Relaxed structures: Sc2InGaN4

The Sc and In atoms of Sc2InGaN4 were arranged in different patterns on the sites that they share. All patterns used one cell of 16 atoms with 6 of these sites, and the atoms and the lattice relaxed.

Sc2InGaN4 (Amm2), relaxed in HSE06 (VASP):
{"group": "Amm2", "cell": {"a": 3.412, "b": 6.844, "c": 9.55}, "sites": [["Ga", "2a", 0, 0, 0], ["In", "2a", 0, 0, 0.5021], ["N", "2b", 0.5, 0, 0.3692], ["N", "2b", 0.5, 0, 0.8823], ["N", "4d", 0, 0.2336, 0.1234], ["Sc", "4e", 0.5, 0.2489, 0.2498]]}

Sc2InGaN4 (Amm2), relaxed in PBEsol (VASP):
{"group": "Amm2", "cell": {"a": 3.4, "b": 6.83, "c": 9.517}, "sites": [["Ga", "2a", 0, 0, 0.9992], ["In", "2a", 0, 0, 0.503], ["N", "2b", 0.5, 0, 0.3687], ["N", "2b", 0.5, 0, 0.8818], ["N", "4d", 0, 0.2322, 0.1238], ["Sc", "4e", 0.5, 0.2493, 0.2498]]}

Sc2InGaN4 (Ima2), relaxed in HSE06 (VASP):
{"group": "Ima2", "cell": {"a": 6.768, "b": 6.788, "c": 9.689}, "sites": [["Ga", "4a", 0, 0, 0.9974], ["In", "4b", 0.25, 0.7485, 0.7504], ["N", "4b", 0.25, 0.0053, 0.6233], ["N", "4b", 0.25, 0.0058, 0.1124], ["N", "8c", 0.0065, 0.2413, 0.8826], ["Sc", "4a", 0, 0, 0.5015], ["Sc", "4b", 0.25, 0.2483, 0.7498]]}

Sc2InGaN4 (Ima2), relaxed in PBEsol (VASP):
{"group": "Ima2", "cell": {"a": 6.739, "b": 6.769, "c": 9.672}, "sites": [["Ga", "4a", 0, 0, 0.9972], ["In", "4b", 0.25, 0.7471, 0.7504], ["N", "4b", 0.25, 0.0053, 0.6235], ["N", "4b", 0.25, 0.0073, 0.1117], ["N", "8c", 0.0074, 0.2416, 0.883], ["Sc", "4a", 0, 0, 0.5015], ["Sc", "4b", 0.25, 0.2485, 0.7497]]}

Sc2InGaN4 (Ima2), relaxed in r2SCAN (VASP):
{"group": "Ima2", "cell": {"a": 6.779, "b": 6.803, "c": 9.712}, "sites": [["Ga", "4a", 0, 0, 0.9971], ["In", "4b", 0.25, 0.7478, 0.7504], ["N", "4b", 0.25, 0.0051, 0.6236], ["N", "4b", 0.25, 0.0063, 0.1117], ["N", "8c", 0.0067, 0.2412, 0.8828], ["Sc", "4a", 0, 0, 0.5017], ["Sc", "4b", 0.25, 0.2485, 0.7498]]}

Sc2InGaN4 (Imm2), relaxed in HSE06 (VASP):
{"group": "Imm2", "cell": {"a": 6.77, "b": 6.831, "c": 9.631}, "sites": [["Ga", "4c", 0.2487, 0.5, 0.7515], ["In", "4d", 0, 0.2504, 0.9994], ["N", "2a", 0, 0, 0.1387], ["N", "2a", 0, 0, 0.6243], ["N", "2b", 0, 0.5, 0.1312], ["N", "2b", 0, 0.5, 0.6331], ["N", "8e", 0.2434, 0.2404, 0.3673], ["Sc", "4c", 0.2482, 0, 0.7496], ["Sc", "4d", 0, 0.2471, 0.5012]]}

Sc2InGaN4 (Imm2), relaxed in PBEsol (VASP):
{"group": "Imm2", "cell": {"a": 6.741, "b": 6.819, "c": 9.605}, "sites": [["Ga", "4c", 0.2484, 0.5, 0.7513], ["In", "4d", 0, 0.2498, 0.9993], ["N", "2a", 0, 0, 0.1393], ["N", "2a", 0, 0, 0.6243], ["N", "2b", 0, 0.5, 0.1317], ["N", "2b", 0, 0.5, 0.6329], ["N", "8e", 0.2424, 0.2403, 0.3669], ["Sc", "4c", 0.2478, 0, 0.7499], ["Sc", "4d", 0, 0.2472, 0.5015]]}

Sc2InGaN4 (Imm2), relaxed in r2SCAN (VASP):
{"group": "Imm2", "cell": {"a": 6.78, "b": 6.847, "c": 9.653}, "sites": [["Ga", "4c", 0.2482, 0.5, 0.7515], ["In", "4d", 0, 0.25, 0.9995], ["N", "2a", 0, 0, 0.1394], ["N", "2a", 0, 0, 0.6241], ["N", "2b", 0, 0.5, 0.1313], ["N", "2b", 0, 0.5, 0.6333], ["N", "8e", 0.2433, 0.2401, 0.367], ["Sc", "4c", 0.2479, 0, 0.7497], ["Sc", "4d", 0, 0.2471, 0.5011]]}

Sc2InGaN4 (Pm), relaxed in HSE06 (VASP):
{"group": "Pm", "cell": {"a": 5.867, "b": 3.404, "c": 5.917, "beta": 109.61}, "sites": [["Ga", "1a", 0.005, 0, 0.9999], ["In", "1b", 0.998, 0.5, 0.4993], ["N", "1a", 0.3645, 0, 0.1203], ["N", "1a", 0.8729, 0, 0.6463], ["N", "1b", 0.3837, 0.5, 0.6289], ["N", "1b", 0.8826, 0.5, 0.1084], ["Sc", "1a", 0.496, 0, 0.4988], ["Sc", "1b", 0.4972, 0.5, 0.998]]}

Sc2InGaN4 (Pm), relaxed in PBEsol (VASP):
{"group": "Pm", "cell": {"a": 5.847, "b": 3.393, "c": 5.904, "beta": 109.6}, "sites": [["Ga", "1a", 0.0059, 0, 0.0007], ["In", "1b", 0.9969, 0.5, 0.4986], ["N", "1a", 0.3656, 0, 0.1203], ["N", "1a", 0.8717, 0, 0.6475], ["N", "1b", 0.3842, 0.5, 0.6294], ["N", "1b", 0.8826, 0.5, 0.1071], ["Sc", "1a", 0.4954, 0, 0.4982], ["Sc", "1b", 0.4977, 0.5, 0.9982]]}

Sc2InGaN4 (Pm), relaxed in r2SCAN (VASP):
{"group": "Pm", "cell": {"a": 5.879, "b": 3.41, "c": 5.932, "beta": 109.61}, "sites": [["Ga", "1a", 0.0053, 0, 0.0002], ["In", "1b", 0.9977, 0.5, 0.499], ["N", "1a", 0.3643, 0, 0.1201], ["N", "1a", 0.8728, 0, 0.6472], ["N", "1b", 0.3838, 0.5, 0.6291], ["N", "1b", 0.883, 0.5, 0.1077], ["Sc", "1a", 0.4959, 0, 0.4986], ["Sc", "1b", 0.4974, 0.5, 0.9981]]}
